NdCr4Al8 (I4/mmm)

The starting structure is Materials Project mp-1104537.

Method
VASP relaxed the atoms and the lattice in PBE, with PBE PAW potentials (Al, Cr_pv, Nd_3), a 520 eV cutoff, Gaussian smearing of 0.1 eV and 5×3×3 k-points along the computed cell's own vectors. The spins are collinear and spin–orbit coupling is left out, so no moment has an orbital part. An atom's moment is the part within a sphere round it, so the atoms' moments needn't add up to the cell's. In a test, such moments on V to Ni lay typically 0.2 to 0.4 μB from measured ordered moments. In a test, a search of spin orders like the one below ended with antiparallel spins for three in four known antiferromagnets, and with parallel ones for seven in eight ferromagnets.

Computing times, on virtual CPUs of a shared Intel Xeon server
Method | k-points | Work | Runs | Total CPU time
PBE (VASP) | 5×3×3 | 1 cell of 26 atoms, relaxed | 9 | 4.2 h
A total includes any relaxation, mostly from another method's geometry, and further runs for band edges, spin states, other properties or references, whose cells and meshes can differ.

The 4f electrons of Nd are frozen in the core, as in Nd³⁺, so no computed moment includes theirs. By Hund's rules the free ion has 3.27 μB, from spin and orbit together, and a crystal's field can lower that. The PBE formation energy is against the pure elements, each relaxed by the same method, and has no fitted corrections. In a test on known compounds, such values lay typically 0.05 eV per atom from measured enthalpies, and over 0.18 in one case of ten. It doesn't show whether the crystal is stable against other compounds.

Results
Net spin moment of the 26-atom cell, without the 4f electrons of Nd: PBE gives 0.00 μB
Formation energy: PBE gives −0.193 eV/atom
Volume: PBE gives 15.81 Å³ per atom

In PBE the state given has antiparallel spins that cancel, and no gap or one of under 0.1 eV. Its spins started with sizes of 3 μB on Cr. The cell was doubled to hold this order. The crystal was first relaxed from a start with parallel spins, and two other patterns of signs were then tried at that geometry. The lower lay 9 meV per atom of Cr below the first state, so it was relaxed in its turn and is the one given. The first had parallel spins, with a net moment of 5.71 μB for this cell. So small a difference leaves the true order open. The relaxation kept the symmetry of the atoms and their starting spins. Any distortions of under 0.02 Å were then averaged out.

Structure
The crystal is tetragonal (I4/mmm). Its 26-atom cell in fractional coordinates:
a, b, c = 5.062, 9.012, 9.012 Å; α, β, γ = 90°, 90°, 90°
Al 0 0.3408 0
Al 0 0.6592 0
Al 0 0 0.3408
Al 0 0 0.6592
Al 0 0.2748 0.5
Al 0.5 0.2252 0
Al 0.5 0 0.7748
Al 0 0.5 0.7252
Al 0.5 0.8408 0.5
Al 0.5 0.1592 0.5
Al 0.5 0.5 0.8408
Al 0.5 0.5 0.1592
Al 0.5 0.7748 0
Al 0 0.7252 0.5
Al 0 0.5 0.2748
Al 0.5 0 0.2252
Cr 0.75 0.25 0.75
Cr 0.25 0.25 0.75
Cr 0.25 0.75 0.75
Cr 0.25 0.25 0.25
Cr 0.25 0.75 0.25
Cr 0.75 0.75 0.25
Cr 0.75 0.25 0.25
Cr 0.75 0.75 0.75
Nd 0 0 0
Nd 0.5 0.5 0.5

Spin moments in μB, without the 4f electrons of Nd, in the same order of atoms:
PBE: 0.00 0.00 0.00 0.00 0.00 0.00 0.00 0.00 0.00 0.00 0.00 0.00 0.00 0.00 0.00 0.00 1.05 −1.05 1.05 1.05 −1.05 1.05 −1.05 −1.05 0.00 0.00